Computed properties of Sc4InSeS2 (P2/m)

Sc4InSeS2 was built from Sc4GaSeS2 (P2/m) by replacing Ga by In.

How was it computed?
The geometry is from r2SCAN (our DFT code, 500 eV cutoff) under symmetry constraints. Values from PBEsol (our DFT code), the machine-learned potential SevenNet-l3i5 and vdW-DF2 (VASP) follow a separate relaxation.

Computing times, on virtual CPUs of a shared Intel Xeon server
Method | k-points | One run
r2SCAN (our DFT code) | 7×11×7 | 3 min on 1 CPU
PBEsol (our DFT code) | 7×11×7 | 2.3 min on 1 CPU
vdW-DF2 (VASP) | 7×11×7 | not given
r2SCAN+rVV10 (our DFT code) | 7×11×7 | 1.9 min on 1 CPU
HSE06 (our DFT code) | 6×9×6 | 73 s on 8 CPUs
HSE12s (our DFT code) | 6×9×6 | 77 s on 8 CPUs
SevenNet-l3i5 | n/a | under 1 s on 1 CPU
One run is the wall time to compute the 8-atom cell from scratch, at fixed geometry with those k-points, plus any analysis of its bands, orbitals and charges, which differs between methods.

The formation energy's elemental references include the S8 molecule. vdW-DF2 is the second nonlocal van der Waals functional, made for molecules. The density of states is a broadened average over interpolated bands, and can be 20% or more from the value at the Fermi level itself.

Where are the atoms?
The crystal is monoclinic (P2/m). Its primitive cell in extended XYZ format, in Å:
8
Lattice="6.7006 0 0.0126 0 3.7046 0 -2.1294 0 6.4574" pbc="T T T"
S -1.065 1.852 3.229
S 2.286 0 3.235
Sc 0.08 0 4.712
Sc 4.491 0 1.759
Sc 1.206 1.852 1.79
Sc 3.365 1.852 4.68
In 0 0 0
Se 3.35 1.852 0.006

What is known of its stability?
At 0 K, PBEsol finds no imaginary vibration at the zone centre.

What does the calculation predict?
Property | r2SCAN | PBEsol | SevenNet-l3i5 | vdW-DF2
Formation energy (eV/atom) | −1.576 | −1.464 | −1.416 | −1.388
Volume per atom (Å³) | 20.05 | 19.27 | 20.26 | 21.66
Bulk modulus (GPa) | 84 | 89 | 89 | n/a
Density of states at E_F (states/eV per atom) | 0.46 | 0.50 | n/a | 0.57
Shear modulus (GPa) | 47 | 42 | 35 | n/a
Debye temperature from elasticity (K) | 394 | 372 | 341 | n/a
Highest phonon at Γ (cm⁻¹) | n/a | 347 | 353 | n/a

It has no band gap in r2SCAN, and the states at the Fermi level are mainly Sc d. It has none in HSE06 or HSE12s either.